Computed properties of Sc7Ni2Te2 (Imm2)

The starting structure is a calculated one, made by putting other elements into a structure from the Materials Project or the Crystallography Open Database and relaxing it with the learned potential PET-OMat.

The geometry is from r2SCAN (our DFT code, 500 eV cutoff) under symmetry constraints. Values from the hybrid HSE06 (our DFT code), PBEsol (our DFT code) and the machine-learned potential SevenNet-l3i5 follow a separate relaxation.

Computing times, on virtual CPUs of a shared AMD EPYC server
Method | k-points | One run
r2SCAN (our DFT code) | 9×9×9 | 4 min on 6 CPUs
r2SCAN (VASP) | 9×9×9 | not given
PBEsol (our DFT code) | 9×9×9 | 2.7 min on 4 CPUs
MGGAC (VASP) | 9×9×9 | not given
r2SCAN+rVV10 (our DFT code) | 9×9×9 | 3.3 min on 2 CPUs
HSE06 (our DFT code) | 9×9×9 | 6.1 min on 16 CPUs
SevenNet-l3i5 | n/a | under 1 s on 1 CPU
PBEsol+DMFT (w2dynamics) | 10×10×10 | not given
One run is the wall time to compute the 11-atom cell from scratch, at fixed geometry with those k-points, plus any analysis of its bands, orbitals and charges, which differs between methods. DMFT's k-points and times are for primitive cells, which can have fewer atoms, and one run covers its bands and all the iterations of its loop.

The properties listed below are for a state with no moment on Ni. HSE06 tends to make a metal's bands too wide and its moments too large, so a GGA is often nearer to measurement. The density of states is a broadened average over interpolated bands, and can be 20% or more from the value at the Fermi level itself.

Formation energy (eV/atom): r2SCAN gives −0.716, HSE06 gives −0.732, PBEsol gives −0.673, SevenNet-l3i5 gives −0.669
Volume per atom (Å³): r2SCAN gives 21.54, HSE06 gives 21.53, PBEsol gives 20.78, SevenNet-l3i5 gives 21.52
Bulk modulus (GPa): SevenNet-l3i5 gives 69
Density of states within 0.4 eV of E_F (states/eV per atom): r2SCAN gives 0.84, HSE06 gives 0.59, PBEsol gives 0.94

It has no band gap in r2SCAN, and the states at the Fermi level are mainly Sc d. It has none in HSE06 either. Dynamical mean-field theory (PBEsol+DMFT in w2dynamics; U = 8.5 eV and J = 0.93 eV on Ni d; a static U of 2 eV on Te p) describes the paramagnet at 600 K. Such results depend on U and J, and some true Mott insulators stay metals. The paramagnet is a Fermi liquid. It has a mass enhancement of 1.0 and no large unscreened d moment.

At 0 K, SevenNet-l3i5 finds no imaginary vibration in a supercell of 22 atoms.

The crystal is orthorhombic, Imm2 (No. 44), with a = 3.670 Å, b = 14.349 Å, c = 8.998 Å. Its sites are Sc 2a (0, 0, 0.001), 4d (0, 0.1346, 0.417), 4d (0, 0.3135, 0.624), 4d (0, 0.3538, 0.274); Ni 4d (0, 0.2355, 0.936); Te 2a (0, 0, 0.664), 2b (1/2, 0, 0.264).